SrMg3Cd2 (P6/mmm)

This crystal was modelled from SrMg3Ag2 (P6/mmm) by replacing Ag by Cd.

Method
We optimised the atoms and lattice with plane-wave r2SCAN in our DFT code, keeping the symmetry. For comparison we relaxed it with PBEsol (our DFT code).

Computing times, on virtual CPUs of a shared Intel Xeon server
Method | k-points | One run
r2SCAN (our DFT code) | 7×7×8 | 64 s on 1 CPU
PBEsol (our DFT code) | 7×7×8 | 47 s on 1 CPU
TPSS (VASP) | 7×7×8 | not given
OFR2 (VASP) | 7×7×8 | not given
HSE06 (our DFT code) | 6×6×7 | 74 s on 6 CPUs
HSE12 (our DFT code) | 6×6×7 | 2.6 min on 6 CPUs
One run is the wall time to compute the 6-atom cell from scratch, at fixed geometry with those k-points, plus any analysis of its bands, orbitals and charges, which differs between methods.

The plasma energy is the unscreened one, from the bands' slopes on the Fermi surface, which was sampled on a fine grid of its own, and not on the k-mesh. It is not the plasmon's energy, which is shifted by transitions between bands. Among metals that have been measured, Drude fits to optical data mostly come within 10% of such values for simple and noble metals. They are up to about 40% lower for transition metals and their compounds, and lower still for strongly correlated ones. The mean over directions is a root mean square. The resistivity is only the part that phonons cause in a perfect, ordered crystal, by the Boltzmann equation with harmonic phonons and no thermal expansion. In tests, half of 74 compounds measured 1.1 to 2 times r2SCAN's value, or 1.2 to 2.1 times PBEsol's, in part from their defects. A quarter measured more, carbides often several times as much, and a few about a third less than was computed. The mean over directions is the inverse of the mean conductivity, and is near a polycrystal's value.

Properties
Property | Method and value
Formation energy (eV/atom) | r2SCAN gives −0.195, PBEsol gives −0.184
Volume per atom (Å³) | r2SCAN gives 26.12, PBEsol gives 25.46
Resistivity from phonons at 300 K (mean over directions), in μΩ cm | r2SCAN gives 16.1, PBEsol gives 15.7
Drude plasma energy (mean over directions), in eV | r2SCAN gives 5.15, PBEsol gives 5.13

It has no band gap in r2SCAN. It has none in HSE06 or HSE12 either.

Stability
At 0 K, r2SCAN finds no imaginary vibration in a supercell of 72 atoms, though the machine-learned potential PET-OMat-S finds a vibration that is very soft or unstable.

Structure
data_SrMg3Cd2
_symmetry_space_group_name_H-M 'P6/mmm'
_symmetry_Int_Tables_number 191
_cell_length_a 6.112
_cell_length_b 6.112
_cell_length_c 4.843
_cell_angle_alpha 90
_cell_angle_beta 90
_cell_angle_gamma 120
loop_
_atom_site_label
_atom_site_fract_x
_atom_site_fract_y
_atom_site_fract_z
Mg1 0 0.5 0.5
Sr1 0 0 0
Cd1 0.3333 0.6667 0